Orthorhombic AgTaS3 from first principles

The starting structure is that of CuTaS3 (Pnma), with Cu replaced by Ag.

Method
We optimised the atoms and lattice with plane-wave PBEsol in VASP, keeping the symmetry. For comparison we relaxed it with the machine-learned potential PET-OMat-S+D3(BJ).

Computing times, on virtual CPUs of a shared server
Method | k-points | One run
PBEsol (VASP) | 2×6×2 | 3.4 min on 2 CPUs
HSE06 (VASP) | 1×3×1 | 6.2 min on 1 CPU
PET-OMat-S+D3(BJ) | n/a | under 1 s on 1 CPU
One run is the wall time to compute the 20-atom cell from scratch, at fixed geometry with those k-points, plus any analysis of its bands, orbitals and charges, which differs between methods.

The formation energy's elemental references include the S8 molecule.

Structure
The crystal is orthorhombic (Pnma). Its primitive cell in fractional coordinates:
a, b, c = 10.033, 3.502, 12.267 Å; α, β, γ = 90°, 90°, 90°
S 0.5723 0.75 0.5906
S 0.4397 0.25 0.8073
S 0.5603 0.75 0.1927
S 0.9397 0.25 0.6927
S 0.2348 0.75 0.5852
S 0.7652 0.25 0.4148
S 0.7348 0.75 0.9148
S 0.2652 0.25 0.0852
S 0.0723 0.75 0.9094
S 0.9277 0.25 0.0906
S 0.4277 0.25 0.4094
S 0.0603 0.75 0.3073
Ag 0.263 0.75 0.7876
Ag 0.237 0.25 0.2876
Ag 0.763 0.75 0.7124
Ag 0.737 0.25 0.2124
Ta 0.1044 0.75 0.1249
Ta 0.8956 0.25 0.8751
Ta 0.6044 0.75 0.3751
Ta 0.3956 0.25 0.6249

Properties
Formation energy (eV/atom): PBEsol gives −0.669, PET-OMat-S+D3(BJ) gives −0.715
Bulk modulus (GPa): PBEsol gives 37, PET-OMat-S+D3(BJ) gives 34
Shear modulus (GPa): PBEsol gives 16, PET-OMat-S+D3(BJ) gives 16

Stability
At 0 K, PBEsol finds no imaginary vibration at the zone centre.